SnGaBr5 (Immm)

SnGaBr5 was derived from SnGaF5 (Immm) by replacing F by Br.

r2SCAN: meta-GGA DFT (VASP), gave the structure
HSE06: hybrid DFT (VASP), at the r2SCAN geometry
PBEsol: plane-wave DFT (GPAW), relaxed for itself
SevenNet-l3i5: machine-learned potential, relaxed for itself

Computing times, on virtual CPUs of a shared Intel Xeon server
Method | k-points | One run
r2SCAN (VASP) | 6×6×6 | not given
r2SCAN (GPAW) | 6×6×6 | 6.2 min on 6 CPUs
PBEsol (GPAW) | 6×6×6 | 4.4 min on 2 CPUs
r2SCAN-L (VASP) | 6×6×6 | not given
revM06 (VASP) | 3×3×3 | not given
HSE06 (VASP) | 3×3×3 | not given
SevenNet-l3i5 | n/a | under 1 s on 1 CPU
One run is the wall time to compute the 7-atom cell from scratch, at fixed geometry with those k-points, plus any analysis of its bands, orbitals and charges, which differs between methods. Semilocal runs correct the energies, forces and stresses of revM06 (VASP) for a coarse k-mesh, and a single run's time leaves them out.

A machine-learned potential finds that this structure, once disturbed, distorts and gains at least 171 meV per atom. The formation energy's elemental references include the Br2 molecule.

The crystal is orthorhombic (Immm). Its primitive cell in extended XYZ format, in Å:
7
Lattice="-2.5859 4.2262 5.3439 2.5859 -4.2262 5.3439 2.5859 4.2262 -5.3439" pbc="T T T"
Br 2.586 0 0
Br 0 2.536 0
Br 0 5.916 0
Br 0 0 2.519
Br 0 0 8.169
Ga 0 0 0
Sn 0 0 5.344

Ga has 6 Br at 2.52 to 2.59 Å; Sn has 6 Br at 2.82 to 3.09 Å.

At 0 K, SevenNet-l3i5 finds it unstable, with imaginary vibration at the zone centre (down to 47i cm⁻¹).

Property | r2SCAN | HSE06 | PBEsol | SevenNet-l3i5
Band gap (eV) | 0.58 | 1.00 | 0.12 | n/a
Formation energy (eV/atom) | −0.819 | n/a | −0.779 | −0.744
Volume per atom (Å³) | 33.37 | n/a | 32.68 | 35.31

In r2SCAN the gap is indirect; the valence edge is mainly Br p and Sn s; the conduction edge is mainly Ga s and Br p. revM06 typically makes a semiconductor's gap 1.3 eV too wide. The hybrid revM06 in the program VASP disagrees on the band gap, giving 2.52 eV.